Relaxed structures: Ga3N2P

Films of Ga3N2P with (10-10) faces were cut to different thicknesses. Each has the bulk's composition, and bare surfaces. Indices refer to the conventional cell of the ordered crystal (P31m). The in-plane lattice was held at the bulk's, and all atoms relaxed.

Ga3N2P (P31m), relaxed in HSE06 (VASP):
{"group": "P31m", "cell": {"a": 5.899, "c": 5.578}, "sites": [["Ga", "1a", 0, 0, 0.5175], ["Ga", "2b", "1/3", "2/3", 0.4565], ["Ga", "3c", 0, 0.2942, 0.0242], ["N", "1a", 0, 0, 0.8781], ["N", "3c", 0, 0.3197, 0.3752], ["P", "2b", "1/3", "2/3", 0.8716]]}

The (10-10) surface of Ga3N2P (P31m), 5.1 Å film, relaxed in r2SCAN (VASP):
12
Lattice="5.9073 0 0 0 5.5852 0 0 0 16.4011" pbc="T T F"
P 0.148 0.699 6.088
N 3.927 3.576 6.713
Ga 5.651 2.839 6.785
Ga 4.034 5.433 6.791
N 2.945 0.727 8.201
Ga 2.888 2.801 8.201
N 1 3.523 8.201
Ga 1.09 5.555 8.201
Ga 5.651 2.839 9.616
Ga 4.034 5.433 9.61
N 3.927 3.576 9.688
P 0.148 0.699 10.314

The (10-10) surface of Ga3N2P (P31m), 5.1 Å film, relaxed in PBEsol (Quantum ESPRESSO):
12
Lattice="5.891 0 0 0 5.5761 0 0 0 16.4011" pbc="T T F"
P 0.156 0.693 6.078
N 3.912 3.57 6.708
Ga 5.633 2.831 6.791
Ga 4.028 5.427 6.801
N 2.931 0.732 8.201
Ga 2.88 2.798 8.201
N 0.999 3.518 8.201
Ga 1.078 5.548 8.201
Ga 5.633 2.831 9.61
Ga 4.028 5.427 9.6
N 3.912 3.57 9.693
P 0.156 0.693 10.323

The (10-10) surface of Ga3N2P (P31m), 5.1 Å film, relaxed in HSE06 (VASP):
12
Lattice="5.901 0 0 0 5.5793 0 0 0 16.4011" pbc="T T F"
P 0.147 0.699 6.086
N 3.928 3.576 6.723
Ga 5.642 2.839 6.788
Ga 4.027 5.426 6.794
N 2.944 0.722 8.201
Ga 2.885 2.801 8.201
N 0.996 3.515 8.201
Ga 1.092 5.544 8.201
Ga 5.642 2.839 9.613
Ga 4.027 5.426 9.607
N 3.928 3.576 9.678
P 0.147 0.699 10.316

The (10-10) surface of Ga3N2P (P31m), 10.2 Å film, relaxed in r2SCAN (VASP):
24
Lattice="5.9073 0 0 0 5.5852 0 0 0 21.5027" pbc="T T F"
P 0.136 0.701 5.942
Ga 5.712 2.733 6.947
Ga 4.138 5.423 6.87
N 4.044 3.571 6.966
Ga 1.153 5.484 7.94
N 2.93 0.707 8.116
N 1.052 3.51 8.245
Ga 2.907 2.747 8.275
Ga 3.736 5.489 9.745
P 5.874 0.736 9.774
Ga 5.838 3.072 9.923
N 3.833 3.526 9.922
Ga 2.884 3.072 11.579
N 0.879 3.526 11.581
P 2.92 0.736 11.729
Ga 0.782 5.489 11.757
Ga 5.861 2.747 13.227
N 4.005 3.51 13.258
N 5.883 0.707 13.386
Ga 4.106 5.484 13.562
N 1.09 3.571 14.537
Ga 2.758 2.733 14.555
Ga 1.184 5.423 14.633
P 3.09 0.701 15.56

The (10-10) surface of Ga3N2P (P31m), 10.2 Å film, relaxed in PBEsol (Quantum ESPRESSO):
24
Lattice="5.891 0 0 0 5.5761 0 0 0 21.5027" pbc="T T F"
P 0.144 0.694 5.929
Ga 4.14 5.416 6.89
Ga 5.696 2.715 6.962
N 4.033 3.564 6.973
Ga 1.148 5.472 7.935
N 2.919 0.71 8.118
N 1.051 3.504 8.249
Ga 2.899 2.74 8.283
Ga 3.716 5.482 9.747
P 5.857 0.741 9.767
Ga 5.817 3.08 9.92
N 3.818 3.521 9.924
Ga 2.871 3.08 11.582
N 0.873 3.521 11.579
P 2.911 0.741 11.736
Ga 0.77 5.482 11.756
Ga 5.844 2.74 13.22
N 3.997 3.504 13.253
N 5.864 0.71 13.384
Ga 4.093 5.472 13.568
Ga 2.75 2.715 14.54
N 1.088 3.564 14.53
Ga 1.194 5.416 14.613
P 3.089 0.694 15.574

The (10-10) surface of Ga3N2P (P31m), 10.2 Å film, relaxed in HSE06 (VASP):
24
Lattice="5.901 0 0 0 5.5793 0 0 0 21.5027" pbc="T T F"
P 0.134 0.701 5.935
Ga 4.134 5.414 6.874
Ga 5.704 2.731 6.952
N 4.046 3.57 6.975
Ga 1.156 5.474 7.936
N 2.928 0.702 8.114
N 1.051 3.504 8.243
Ga 2.906 2.745 8.273
Ga 3.725 5.48 9.744
P 5.866 0.737 9.769
Ga 5.83 3.08 9.924
N 3.827 3.522 9.923
Ga 2.88 3.08 11.579
N 0.876 3.522 11.579
P 2.916 0.737 11.734
Ga 0.774 5.48 11.759
Ga 5.857 2.745 13.23
N 4.001 3.504 13.26
N 5.879 0.702 13.388
Ga 4.107 5.474 13.567
N 1.095 3.57 14.528
Ga 2.753 2.731 14.551
Ga 1.184 5.414 14.629
P 3.085 0.701 15.568

The (10-10) surface of Ga3N2P (P31m), 15.3 Å film, relaxed in r2SCAN (VASP):
36
Lattice="5.9073 0 0 0 5.5852 0 0 0 26.6043" pbc="T T F"
P 0.175 0.699 5.935
Ga 4.166 5.411 6.826
Ga 5.742 2.711 6.993
N 4.078 3.561 6.99
Ga 1.179 5.467 7.935
N 2.956 0.694 8.063
Ga 2.937 2.73 8.296
N 1.078 3.496 8.302
Ga 3.77 5.458 9.671
P 5.896 0.718 9.758
Ga 5.857 3.051 9.994
N 3.855 3.511 9.958
P 2.902 0.747 11.574
Ga 2.902 3.059 11.644
N 0.892 3.519 11.705
Ga 0.807 5.492 11.755
N 5.856 0.712 13.302
Ga 5.844 2.734 13.302
N 3.964 3.52 13.302
Ga 4.101 5.483 13.302
Ga 0.807 5.492 14.849
N 0.892 3.519 14.899
P 2.902 0.747 15.031
Ga 2.902 3.059 14.96
Ga 5.857 3.051 16.611
N 3.855 3.511 16.646
P 5.896 0.718 16.846
Ga 3.77 5.458 16.934
Ga 2.937 2.73 18.308
N 1.078 3.496 18.303
N 2.956 0.694 18.541
Ga 1.179 5.467 18.669
Ga 5.742 2.711 19.611
N 4.078 3.561 19.614
Ga 4.166 5.411 19.779
P 0.175 0.699 20.669

The (10-10) surface of Ga3N2P (P31m), 15.3 Å film, relaxed in PBEsol (Quantum ESPRESSO):
36
Lattice="5.891 0 0 0 5.5761 0 0 0 26.6043" pbc="T T F"
P 0.183 0.688 5.928
Ga 4.17 5.397 6.853
Ga 5.727 2.686 7.021
N 4.07 3.548 7.012
Ga 1.176 5.451 7.935
N 2.945 0.693 8.069
Ga 2.929 2.716 8.317
N 1.078 3.487 8.317
Ga 3.755 5.447 9.673
P 5.88 0.724 9.755
Ga 5.839 3.059 10.001
N 3.843 3.505 9.969
P 2.891 0.756 11.574
Ga 2.889 3.07 11.651
N 0.887 3.518 11.711
Ga 0.797 5.489 11.758
N 5.836 0.72 13.302
Ga 5.824 2.732 13.302
N 3.951 3.519 13.302
Ga 4.087 5.478 13.302
Ga 0.797 5.489 14.846
N 0.887 3.518 14.893
P 2.891 0.756 15.031
Ga 2.889 3.07 14.953
Ga 5.839 3.059 16.603
N 3.843 3.505 16.636
P 5.88 0.724 16.85
Ga 3.755 5.447 16.931
Ga 2.929 2.716 18.288
N 1.078 3.487 18.287
N 2.945 0.693 18.535
Ga 1.176 5.451 18.669
Ga 5.727 2.686 19.584
N 4.07 3.548 19.592
Ga 4.17 5.397 19.752
P 0.183 0.688 20.676
